Relaxed structures: BaSrMn2O6

In BaSrMn2O6, the spins of the Mn atoms were started parallel, alternating in sign from one plane of Mn to the next, or absent. The atoms, the lattice and the sizes of the moments relaxed in each state.

BaSrMn2O6 (P-6m2), spins ferromagnetic, unstable to distortion according to a learned potential, relaxed in PBEsol (VASP):
{"group": "P-6m2", "cell": {"a": 5.55, "c": 4.836}, "sites": [["Ba", "1d", "1/3", "2/3", 0.5], ["Mn", "2g", 0, 0, 0.2502], ["O", "3j", 0.1519, 0.3039, 0], ["O", "3k", 0.3048, 0.1524, 0.5], ["Sr", "1e", "2/3", "1/3", 0]]}

BaSrMn2O6 (started in P-6m2), spins alternating (0001) planes, relaxed in PBEsol (VASP):
{"group": "P3m1", "cell": {"a": 5.562, "c": 4.726}, "sites": [["Ba", "1c", "2/3", "1/3", 0.249], ["Mn", "1b", "1/3", "2/3", 0.0009], ["Mn", "1b", "1/3", "2/3", 0.4998], ["O", "3d", 0.0281, 0.5141, 0.7504], ["O", "3d", 0.18, 0.3601, 0.2506], ["Sr", "1a", 0, 0, 0.7474]]}

BaSrMn2O6 (P-6m2), no spin, relaxed in PBEsol (VASP):
{"group": "P-6m2", "cell": {"a": 5.515, "c": 4.707}, "sites": [["Ba", "1d", "1/3", "2/3", 0.5], ["Mn", "2g", 0, 0, 0.261], ["O", "3j", 0.1487, 0.2974, 0], ["O", "3k", 0.3113, 0.1556, 0.5], ["Sr", "1e", "2/3", "1/3", 0]]}
